Crystal record: Pb3HfTiMnO9 (P3m1)

This crystal was built from Ba3Hf2MnO9 (P-3m1) by replacing 50% of the Hf by Ti in an ordered pattern, then replacing Ba by Pb.

VASP relaxed the cell in r2SCAN, with PBE PAW potentials (O, Ti_sv, Mn_pv, Hf_pv, Pb_d), a 520 eV cutoff, Gaussian smearing of 0.02 eV. That geometry also served for the hybrid HSE06 (VASP). A copy was also relaxed with PBEsol (VASP).

Computing times, on virtual CPUs of a shared Intel Xeon server
Method | k-points | One run
r2SCAN (VASP) | 5×5×4 | not given
PBEsol (VASP) | 5×5×4 | not given
mTASK (VASP) | 5×5×4 | not given
mBJ (VASP) | 5×5×4 | not given
DD-r2SCANH (VASP) | 3×3×2 | not given
HSE06 (VASP) | 3×3×2 | not given
PBEsol+DMFT (w2dynamics) | 8×8×6 | 19 min on 8 CPUs
One run is the wall time to compute the 15-atom cell from scratch, at fixed geometry with those k-points, plus any analysis of its bands, orbitals and charges, which differs between methods. One run of DD-r2SCANH (VASP) leaves out the run for its permittivity. DMFT's k-points and times are for primitive cells, which can have fewer atoms, and one run covers its bands and all the iterations of its loop.

Spin-orbit coupling is left out of the properties listed below, though the crystal holds Pb. The formation energy's elemental references include antiferromagnetic fcc Mn. The spins were started parallel, and another order may lie lower.

The crystal is trigonal, P3m1 (No. 156), with a = 5.591 Å, c = 6.901 Å. Its sites are O 3d (0.0040, 0.5020, 0.988), 3d (0.1638, 0.3275, 0.659), 3d (0.3190, 0.1595, 0.341); Mn 1a (0, 0, 0.499); Pb 1a (0, 0, 0.981), 1b (1/3, 2/3, 0.371), 1c (2/3, 1/3, 0.670); Ti 1b (1/3, 2/3, 0.838); Hf 1c (2/3, 1/3, 0.175).

Method | Band gap (eV) | Formation energy (eV/atom) | Spin moment per atom (μB) | Volume per atom (Å³)
r2SCAN | 1.93 | −2.376 | 0.20 | 12.46
HSE06 | 2.79 | n/a | 0.20 | n/a
PBEsol | 1.06 | −2.195 | 0.20 | 12.27

In r2SCAN the conduction edge is mainly Mn d. Dynamical mean-field theory (PBEsol+DMFT in w2dynamics; U = 6.8 eV and J = 0.76 eV on Mn d; a static U of 8 eV on O p) describes the paramagnet at 600 K. Such results depend on U and J, and a gap is typically 0.6 eV off. The paramagnet is an insulator, whose states are 67% Mn d just below the gap and 67% just above. It has a gap of about 2.2 eV and unscreened d moments of up to 2.9 μB.

At 0 K, the machine-learned potential MACE-MPA-0 finds it unstable, with imaginary vibration at the zone centre (down to 51i cm⁻¹).